Computed properties of TaMoSi2P2 (P4mm)

This crystal was derived from TaNbSi2P2 (P4mm) by replacing Nb by Mo.

Structure relaxed by PBEsol in a DFT program. Relaxed separately: the machine-learned potential PET-OMAD-S.

Computing times, on virtual CPUs of a shared AMD EPYC server
Method | k-points | One run
PBEsol | 11×11×5 | 18 s on 1 CPU
r2SCAN | 11×11×5 | 40 s on 1 CPU
HSE06 | 9×9×4 | 59 s on 2 CPUs
PET-OMAD-S | n/a | under 1 s on 1 CPU
PBEsol+DMFT (w2dynamics) | 14×14×6 | not given
One run is the wall time to compute the 6-atom cell from scratch, at fixed geometry with those k-points, plus any analysis of its bands, orbitals and charges, which differs between methods. DMFT's k-points and times are for primitive cells, which can have fewer atoms, and one run covers its bands and all the iterations of its loop.

The formation energy's elemental references include orthorhombic P. The plasma energy is the unscreened one, from the bands' slopes on the Fermi surface, which was sampled on a fine grid of its own, and not on the k-mesh. It is not the plasmon's energy, which is shifted by transitions between bands. Among metals that have been measured, Drude fits to optical data mostly come within 10% of such values for simple and noble metals. They are up to about 40% lower for transition metals and their compounds, and lower still for strongly correlated ones. The mean over directions is a root mean square. Spin-orbit coupling can matter with Ta: in tests on metals with 5d elements, it lowered the plasma energy by 5% typically and 17% at most. The product ρλ of resistivity and mean free path follows from the Fermi surface alone, which was sampled on a fine grid of its own, and not on the k-mesh. It assumes one mean free path λ for all electrons, and gives neither ρ nor λ by itself. The smaller it is, the less resistivity a thin film's or wire's surfaces add. As a guide to real films it is rough: among metals that have been measured, fits to resistivity against thickness match it for some, and are larger for most, at times tenfold. The mean over directions is a harmonic one. Spin-orbit coupling can matter with Ta: in tests on W and Pt, it raised ρλ by 10 to 25%.

Formation energy (eV/atom): PBEsol gives −0.581, PET-OMAD-S gives −0.613
Volume per atom (Å³): PBEsol gives 14.39, PET-OMAD-S gives 14.34
Drude plasma energy (mean over directions), in eV: PBEsol gives 3.46
Resistivity times mean free path, ρλ (mean over directions), in 10⁻¹⁶ Ω m²: PBEsol gives 18.0

It has no band gap in PBEsol. It has none in HSE06 either. Dynamical mean-field theory (PBEsol+DMFT in w2dynamics; U = 3.2 eV and J = 0.53 eV on Mo d; a static U of 2 eV on P p) describes the paramagnet at 600 K. Such results depend on U and J, and some true Mott insulators stay metals. The paramagnet is a Fermi liquid. It has a mass enhancement of 1.1 and no large unscreened d moment.

At 0 K, PBEsol finds an imaginary vibration in a supercell of 192 atoms, which may only come from too few k-points.

Tetragonal, P4mm (No. 99), with a = 3.381 Å, c = 7.553 Å
Si 2c (0, 1/2, 0.732)
P 1a (0, 0, 0.346), 1b (1/2, 1/2, 0.132)
Mo 1b (1/2, 1/2, 0.473)
Ta 1a (0, 0, 0.999)